Magnetic moments of Sr3B2Cr3O12 (P-62m)

The starting structure is that of Ba3B2Ti3O12 (P-62m), with Ti replaced by Cr, and Ba replaced by Sr.

Method
VASP relaxed the atoms and the lattice in PBE+U, with PBE PAW potentials (B, O, Cr_pv, Sr_sv), a 520 eV cutoff, Gaussian smearing of 0.05 eV, U = 3.7 eV on Cr d and 3×3×6 k-points along the computed cell's own vectors. r2SCAN was run once at that geometry, with no U, from the same starting spins. Its potential for Cr has the 3p shell in the core. The spins are collinear and spin–orbit coupling is left out, so no moment has an orbital part. An atom's moment is the part within a sphere round it, so the atoms' moments needn't add up to the cell's. In a test, such moments on V to Ni lay typically 0.2 to 0.4 μB from measured ordered moments. In a test, a search of spin orders like the one below ended with antiparallel spins for three in four known antiferromagnets, and with parallel ones for seven in eight ferromagnets.

Computing times, on virtual CPUs of a shared server
Method | k-points | Work | Runs | Total CPU time
PBE+U (VASP) | 3×3×6 | 1 cell of 20 atoms, relaxed | 5 | 3.6 h
r2SCAN (VASP) | 3×3×6 | 1 cell of 20 atoms, fixed geometry | 1 | 22 min
A total includes any relaxation, mostly from another method's geometry, and further runs for band edges, spin states, other properties or references, whose cells and meshes can differ.

A machine-learned potential finds that the relaxed structure, once disturbed, distorts and gains about 12 meV per atom or more. In a metal, r2SCAN tends to overstate moments. The PBE+U formation energy is against the pure elements, each relaxed by the same method but with no U on Cr. It includes the fitted corrections of Wang et al. (2021) that the Materials Project uses: −0.687 eV for each O and −1.999 eV for each Cr. In a test on known compounds, such values lay typically 0.05 eV per atom from measured enthalpies, and over 0.18 in one case of ten. It doesn't show whether the crystal is stable against other compounds.

Structure
The crystal is hexagonal, P-62m (No. 189), with a = 8.669 Å, c = 3.714 Å. These and the sites are of the conventional cell, and the computed one has 20 atoms.

Element | Site | Position | Spin moment in PBE+U (μB) | Spin moment in r2SCAN (μB)
B | 2c | 1/3, 2/3, 0 | 0.00 | 0.00
O | 6j | 0.1688, 0.5155, 0 | −0.01 | 0.00
O | 3g | 0, 0.2593, 1/2 | −0.20 | −0.24
O | 3f | 0, 0.8007, 0 | −0.13 | −0.02
Cr | 3f | 0, 0.2355, 0 | 2.36 | 2.23
Sr | 3g | 0, 0.5909, 1/2 | 0.00 | 0.00

Results
Net spin moment of the 20-atom cell: PBE+U gives 6.00 μB, r2SCAN gives 6.00 μB
Formation energy: PBE+U gives −2.644 eV/atom
Volume: PBE+U gives 12.09 Å³ per atom

In PBE+U the state given has parallel spins, and no gap or one of under 0.1 eV. Its spins started with sizes of 4 μB on Cr. The crystal was first relaxed from a start with parallel spins, and one other pattern of signs was then tried at that geometry. The first state is the one given. The other had antiparallel spins that don't cancel, with a net moment of 2.00 μB for this cell, and lay 64 meV per atom of Cr above it. An order that wasn't tried may lie lower. The relaxation kept the symmetry of the atoms and their starting spins. Any distortions of under 0.02 Å were then averaged out.